Relaxed structures: SnGeSe2

In a sheet of SnGeSe2, a fraction x of the Ge atoms was replaced by Pb. Every composition used one cell of 16 atoms with 4 of these sites, and the atoms and the in-plane lattice relaxed.

A sheet of Sn4PbGe3Se8, relaxed in PBE (GPAW):
16
Lattice="0 -8.8518 0 8.3374 4.4259 0 0 0 15.7324" pbc="T T F"
Sn 0.015 -3.723 6.482
Sn 4.153 -3.723 6.482
Se 2.084 -5.668 6.551
Sn 8.316 -3.707 6.556
Se 6.275 -1.259 6.608
Se 2.084 -1.239 6.609
Sn 4.19 0.719 6.556
Se 6.231 3.167 6.608
Ge 2.084 -1.564 9.117
Ge 6.22 -1.628 9.13
Ge 6.286 2.798 9.13
Se 0.036 -3.311 9.185
Se 4.133 -3.311 9.185
Se 8.181 -3.452 9.251
Se 4.325 0.974 9.251
Pb 2.084 -5.96 9.362

A sheet of Sn2PbGeSe4, relaxed in PBE (GPAW):
16
Lattice="0 -8.8538 0 8.4568 4.4269 0 0 0 15.7732" pbc="T T F"
Sn 0.039 -3.714 6.539
Sn 4.228 -3.73 6.455
Sn 8.417 -3.714 6.539
Se 2.142 -5.668 6.552
Se 2.088 -1.246 6.61
Se 6.369 -1.246 6.61
Sn 4.228 0.718 6.607
Se 6.315 3.185 6.552
Ge 2.159 -1.571 9.119
Ge 6.298 -1.571 9.119
Se 0.163 -3.399 9.244
Se 8.294 -3.399 9.244
Se 4.228 -3.298 9.172
Se 4.228 0.83 9.307
Pb 2.104 -5.961 9.36
Pb 6.353 2.892 9.36

A sheet of Sn4Pb3GeSe8, relaxed in PBE (GPAW):
16
Lattice="0 -8.7994 0 8.5788 4.3997 0 0 0 15.814" pbc="T T F"
Se 2.145 -5.653 6.544
Sn 0.021 -3.689 6.522
Sn 4.268 -3.689 6.522
Se 6.472 -1.241 6.549
Se 6.396 3.159 6.549
Sn 8.559 -3.685 6.594
Se 2.145 -1.266 6.591
Sn 4.309 0.715 6.594
Ge 2.145 -1.533 9.101
Se 0.117 -3.373 9.247
Se 4.172 -3.373 9.247
Se 0.019 -7.95 9.31
Pb 6.447 -1.448 9.344
Se 4.271 0.849 9.31
Pb 6.421 2.952 9.344
Pb 2.145 -5.878 9.354
